Magnetic moments of Mg7Mn5O12 (P3m1)

The starting structure is Materials Project mp-764245.

Method
VASP relaxed the atoms and the lattice in PBE+U, with PBE PAW potentials (O, Mg, Mn_pv), a 520 eV cutoff, Gaussian smearing of 0.05 eV, U = 3.9 eV on Mn d and 9×9×1 k-points along the computed cell's own vectors. r2SCAN was run once at that geometry, with no U, from the same starting spins. The spins are collinear and spin–orbit coupling is left out, so no moment has an orbital part. An atom's moment is the part within a sphere round it, so the atoms' moments needn't add up to the cell's. In a test, such moments on V to Ni lay typically 0.2 to 0.4 μB from measured ordered moments. In a test, a search of spin orders like the one below ended with antiparallel spins for three in four known antiferromagnets, and with parallel ones for seven in eight ferromagnets.

Computing times, on virtual CPUs of a shared Intel Xeon server
Method | k-points | Work | Runs | Total CPU time
PBE+U (VASP) | 9×9×1 | 1 cell of 24 atoms, relaxed | 6 | 66 min
r2SCAN (VASP) | 9×9×1 | 1 cell of 24 atoms, fixed geometry | 1 | 28 min
A total includes any relaxation, mostly from another method's geometry, and further runs for band edges, spin states, other properties or references, whose cells and meshes can differ.

The PBE+U formation energy is against the pure elements, each relaxed by the same method but with no U on Mn. It includes the fitted corrections of Wang et al. (2021) that the Materials Project uses: −0.687 eV for each O and −1.668 eV for each Mn. In a test on known compounds, such values lay typically 0.05 eV per atom from measured enthalpies, and over 0.18 in one case of ten. It doesn't show whether the crystal is stable against other compounds.

Results
Net spin moment of the 24-atom cell: PBE+U gives 5.00 μB, r2SCAN gives 5.00 μB
Formation energy: PBE+U gives −2.594 eV/atom
Volume: PBE+U gives 10.36 Å³ per atom

In PBE+U the state given has antiparallel spins that don't cancel, and a gap at the computed k-points. Its spins started with sizes of 5 μB on Mn. The crystal was first relaxed from a start with parallel spins, and two other patterns of signs were then tried at that geometry. The lower lay 25 meV per atom of Mn below the first state, so it was relaxed in its turn and is the one given. The first had parallel spins, with a net moment of 25.00 μB for this cell. An order that wasn't tried may lie lower. The relaxation kept the symmetry of the atoms and their starting spins. Any distortions of under 0.02 Å were then averaged out.

Structure
The crystal is trigonal (P3m1). Its 24-atom cell in JSON:
{"lattice_angstrom": [[3.0785, 0.0, 0.0], [-1.5393, 2.6661, 0.0], [0.0, 0.0, 30.2823]], "species": ["O", "O", "O", "O", "O", "O", "O", "O", "O", "O", "O", "O", "Mg", "Mg", "Mg", "Mg", "Mg", "Mg", "Mg", "Mn", "Mn", "Mn", "Mn", "Mn"], "fractional": [[0.3333, 0.6667, 0.0377], [0.0, 0.0, 0.1261], [0.6667, 0.3333, 0.2048], [0.3333, 0.6667, 0.2932], [0.0, 0.0, 0.3815], [0.6667, 0.3333, 0.4602], [0.3333, 0.6667, 0.5495], [0.0, 0.0, 0.629], [0.6667, 0.3333, 0.7093], [0.3333, 0.6667, 0.7896], [0.0, 0.0, 0.8698], [0.6667, 0.3333, 0.9493], [0.3333, 0.6667, 0.1654], [0.3333, 0.6667, 0.4209], [0.3333, 0.6667, 0.6691], [0.6667, 0.3333, 0.5888], [0.0, 0.0, 0.7494], [0.3333, 0.6667, 0.91], [0.6667, 0.3333, 0.8297], [0.0, 0.0, 0.994], [0.6667, 0.3333, 0.0814], [0.0, 0.0, 0.2495], [0.6667, 0.3333, 0.3368], [0.0, 0.0, 0.5049]]}

Spin moments in μB, in the same order of atoms:
PBE+U: 0.00 −0.08 0.08 0.00 −0.08 0.08 0.08 0.00 0.00 0.00 0.00 0.08 0.00 0.00 0.00 0.00 0.00 0.00 0.00 4.58 −4.58 4.58 −4.58 4.59
r2SCAN: 0.00 −0.12 0.12 0.00 −0.12 0.12 0.12 0.00 0.00 0.00 0.00 0.12 0.00 0.00 0.00 0.00 0.00 0.00 0.00 4.48 −4.48 4.48 −4.48 4.51